Relaxed structures: NiCu

The amount of Fe in NiCu was varied, by putting it in place of one Ni atom (site 3 of 3) in cells of 30 and 10 atoms. In each cell the atoms and the lattice relaxed.

NiCu (P-6m2), relaxed in PBEsol (VASP) (doubtful):
{"group": "P-6m2", "cell": {"a": 2.471, "c": 20.457}, "sites": [["Cu", "1b", 0, 0, 0.5], ["Cu", "2g", 0, 0, 0.1], ["Cu", "2h", "1/3", "2/3", 0.3975], ["Ni", "1c", "1/3", "2/3", 0], ["Ni", "2g", 0, 0, 0.2976], ["Ni", "2h", "1/3", "2/3", 0.2003]]}

Fe substituting for Ni (site 3 of 3) in NiCu (P-6m2), 6.67% Fe, spin-polarized, relaxed in PBEsol (VASP) (doubtful):
{"group": "P-62m", "cell": {"a": 4.285, "c": 20.507}, "sites": [["Cu", "2e", 0, 0, 0.3979], ["Cu", "3g", 0, 0.6666, 0.5], ["Cu", "4h", "1/3", "2/3", 0.3979], ["Cu", "6i", 0, 0.6651, 0.101], ["Fe", "1a", 0, 0, 0], ["Ni", "2c", "1/3", "2/3", 0], ["Ni", "2e", 0, 0, 0.201], ["Ni", "4h", "1/3", "2/3", 0.2014], ["Ni", "6i", 0, 0.6669, 0.2979]]}

Fe substituting for Ni (site 3 of 3) in NiCu (P-6m2), 20% Fe, spin-polarized, relaxed in PBEsol (VASP) (doubtful):
10
Lattice="2.4736 0 0 -1.2368 2.1422 0 0 0 20.587" pbc="T T T"
Fe 0 1.428 0
Cu 0 0 2.104
Ni 0 1.428 4.164
Ni 0 0 6.149
Cu 0 1.428 8.197
Cu 0 0 10.294
Cu 0 1.428 12.39
Ni 0 0 14.438
Ni 0 1.428 16.423
Cu 0 0 18.483
